Relaxed structures: RbH

One point defect at a time was put into RbH: H vacancy; Rb vacancy; Cu interstitial. The perfect cell has 32 atoms. Its lattice was held, and the atoms relaxed.

A neutral H vacancy in RbH (Fm-3m), 32-atom cell, spin-polarized, relaxed in r2SCAN (VASP):
{"group": "Im-3m", "cell": {"a": 12.008}, "sites": [["H", "6b", 0, 0, 0.5], ["H", "24h", 0, 0.2517, 0.2517], ["Rb", "8c", 0.25, 0.25, 0.25], ["Rb", "12d", 0, 0.25, 0.5], ["Rb", "12e", 0, 0, 0.2585]]}

A neutral H vacancy in RbH (Fm-3m), 32-atom cell, spin-polarized, relaxed in PBEsol (VASP):
{"group": "Im-3m", "cell": {"a": 11.854}, "sites": [["H", "6b", 0, 0, 0.5], ["H", "24h", 0, 0.2516, 0.2516], ["Rb", "8c", 0.25, 0.25, 0.25], ["Rb", "12d", 0, 0.25, 0.5], ["Rb", "12e", 0, 0, 0.259]]}

A neutral Rb vacancy in RbH (Fm-3m), 32-atom cell, spin-polarized, relaxed in r2SCAN (VASP):
{"group": "Im-3m", "cell": {"a": 12.008}, "sites": [["H", "8c", 0.25, 0.25, 0.25], ["H", "12d", 0, 0.25, 0.5], ["H", "12e", 0, 0, 0.2674], ["Rb", "6b", 0, 0, 0.5], ["Rb", "24h", 0, 0.2457, 0.2457]]}

A neutral Rb vacancy in RbH (Fm-3m), 32-atom cell, spin-polarized, relaxed in PBEsol (VASP):
{"group": "Im-3m", "cell": {"a": 11.854}, "sites": [["H", "8c", 0.25, 0.25, 0.25], ["H", "12d", 0, 0.25, 0.5], ["H", "12e", 0, 0, 0.2676], ["Rb", "6b", 0, 0, 0.5], ["Rb", "24h", 0, 0.2455, 0.2455]]}

A neutral Cu interstitial in RbH (Fm-3m), 32-atom cell, relaxed in r2SCAN (VASP):
{"group": "I-43m", "cell": {"a": 12.008}, "sites": [["Cu", "2a", 0, 0, 0], ["H", "8c", 0.0818, 0.0818, 0.9182], ["H", "24g", 0.1131, 0.3684, 0.6316], ["Rb", "8c", 0.1473, 0.1473, 0.1473], ["Rb", "24g", 0.118, 0.118, 0.6272]]}
